Relaxed structures: LaCu2Si2

In LaCu2Si2, one Si atom in 10 was replaced by Ga, Ge or As. All runs used one cell of 25 atoms, in which the atoms and the lattice relaxed.

Ga substituting for Si in LaCu2Si2 (I4/mmm), 1 in 10, relaxed in PBEsol (VASP):
{"group": "I4", "cell": {"a": 9.231, "c": 9.817}, "sites": [["Cu", "4b", 0, 0.5, 0.2506], ["Cu", "8c", 0.1004, 0.1987, 0.7513], ["Cu", "8c", 0.1042, 0.2087, 0.2466], ["Ga", "2a", 0, 0, 0.3696], ["La", "2a", 0, 0, 0.0041], ["La", "8c", 0.0998, 0.6995, 0.4993], ["Si", "2a", 0, 0, 0.6244], ["Si", "8c", 0.0987, 0.7006, 0.8781], ["Si", "8c", 0.1003, 0.6997, 0.125]]}

Ge substituting for Si in LaCu2Si2 (I4/mmm), 1 in 10, relaxed in PBEsol (VASP):
{"group": "I4", "cell": {"a": 9.212, "c": 9.825}, "sites": [["Cu", "4b", 0, 0.5, 0.2502], ["Cu", "8c", 0.1015, 0.2003, 0.7508], ["Cu", "8c", 0.1037, 0.2067, 0.2474], ["Ge", "2a", 0, 0, 0.3741], ["La", "2a", 0, 0, 0.0019], ["La", "8c", 0.0999, 0.7003, 0.4996], ["Si", "2a", 0, 0, 0.628], ["Si", "8c", 0.0979, 0.7004, 0.8774], ["Si", "8c", 0.0998, 0.6995, 0.1237]]}

As substituting for Si in LaCu2Si2 (I4/mmm), 1 in 10, relaxed in PBEsol (VASP):
{"group": "I4", "cell": {"a": 9.198, "c": 9.87}, "sites": [["As", "2a", 0, 0, 0.3778], ["Cu", "4b", 0, 0.5, 0.2501], ["Cu", "8c", 0.1026, 0.2018, 0.7507], ["Cu", "8c", 0.1047, 0.2081, 0.2461], ["La", "2a", 0, 0, 0.001], ["La", "8c", 0.0996, 0.7011, 0.4997], ["Si", "2a", 0, 0, 0.6335], ["Si", "8c", 0.0967, 0.7005, 0.8779], ["Si", "8c", 0.0994, 0.6992, 0.1224]]}
